Relaxed structures: TiPd3

In TiPd3, a fraction x of the Pd atoms was replaced by Cu. Every composition used one cell of 8 atoms with 6 of these sites, and the atoms and the lattice relaxed.

TiPd3 (Pm-3m), relaxed in MS1 (VASP):
{"group": "Pm-3m", "cell": {"a": 3.879}, "sites": [["Pd", "3c", 0, 0.5, 0.5], ["Ti", "1a", 0, 0, 0]]}

Ti2CuPd5 (I4/mmm), spin-polarized, relaxed in HSE06 (our DFT code):
{"group": "I4/mmm", "cell": {"a": 5.595, "c": 7.493}, "sites": [["Cu", "2b", 0, 0, 0.5], ["Pd", "2a", 0, 0, 0], ["Pd", "8f", 0.25, 0.25, 0.25], ["Ti", "4c", 0, 0.5, 0]]}

TiCu2Pd (P4/mmm), spin-polarized, relaxed in r2SCAN (our DFT code):
{"group": "P4/mmm", "cell": {"a": 3.744, "c": 3.913}, "sites": [["Cu", "2e", 0, 0.5, 0.5], ["Pd", "1c", 0.5, 0.5, 0], ["Ti", "1a", 0, 0, 0]]}

TiCu2Pd (P4/mmm), spin-polarized, relaxed in PBEsol (our DFT code):
{"group": "P4/mmm", "cell": {"a": 3.724, "c": 3.86}, "sites": [["Cu", "2e", 0, 0.5, 0.5], ["Pd", "1c", 0.5, 0.5, 0], ["Ti", "1a", 0, 0, 0]]}

TiCu2Pd (P4/mmm), spin-polarized, relaxed in optB86b-vdW (VASP):
{"group": "P4/mmm", "cell": {"a": 3.739, "c": 3.926}, "sites": [["Cu", "2e", 0, 0.5, 0.5], ["Pd", "1c", 0.5, 0.5, 0], ["Ti", "1a", 0, 0, 0]]}

TiCu2Pd (P4/mmm), spin-polarized, relaxed in MS1 (VASP):
{"group": "P4/mmm", "cell": {"a": 3.761, "c": 3.852}, "sites": [["Cu", "2e", 0, 0.5, 0.5], ["Pd", "1c", 0.5, 0.5, 0], ["Ti", "1a", 0, 0, 0]]}

TiCu2Pd (P4/mmm), spin-polarized, relaxed in r2SCAN+rVV10 (our DFT code):
{"group": "P4/mmm", "cell": {"a": 3.733, "c": 3.89}, "sites": [["Cu", "2e", 0, 0.5, 0.5], ["Pd", "1c", 0.5, 0.5, 0], ["Ti", "1a", 0, 0, 0]]}

TiCu2Pd (P4/mmm), spin-polarized, relaxed in HSE06 (our DFT code):
{"group": "P4/mmm", "cell": {"a": 3.759, "c": 4.021}, "sites": [["Cu", "2e", 0, 0.5, 0.5], ["Pd", "1c", 0.5, 0.5, 0], ["Ti", "1a", 0, 0, 0]]}

TiCu2Pd (P4/mmm), spin-polarized, relaxed in HISS (our DFT code):
{"group": "P4/mmm", "cell": {"a": 3.786, "c": 4.027}, "sites": [["Cu", "2e", 0, 0.5, 0.5], ["Pd", "1c", 0.5, 0.5, 0], ["Ti", "1a", 0, 0, 0]]}

Ti2Cu5Pd (I4/mmm), spin-polarized, unstable to distortion according to a learned potential, relaxed in PBEsol (our DFT code):
{"group": "I4/mmm", "cell": {"a": 5.2, "c": 7.764}, "sites": [["Cu", "2a", 0, 0, 0], ["Cu", "8f", 0.25, 0.25, 0.25], ["Pd", "2b", 0, 0, 0.5], ["Ti", "4c", 0, 0.5, 0]]}

Ti2Cu5Pd (I4/mmm), spin-polarized, unstable to distortion according to a learned potential, relaxed in HSE06 (our DFT code) (doubtful):
{"group": "I4/mmm", "cell": {"a": 5.238, "c": 8.129}, "sites": [["Cu", "2a", 0, 0, 0], ["Cu", "8f", 0.25, 0.25, 0.25], ["Pd", "2b", 0, 0, 0.5], ["Ti", "4c", 0, 0.5, 0]]}

TiCu3 (Pm-3m), spin-polarized, relaxed in r2SCAN+rVV10 (our DFT code):
{"group": "Pm-3m", "cell": {"a": 3.726}, "sites": [["Cu", "3c", 0, 0.5, 0.5], ["Ti", "1a", 0, 0, 0]]}
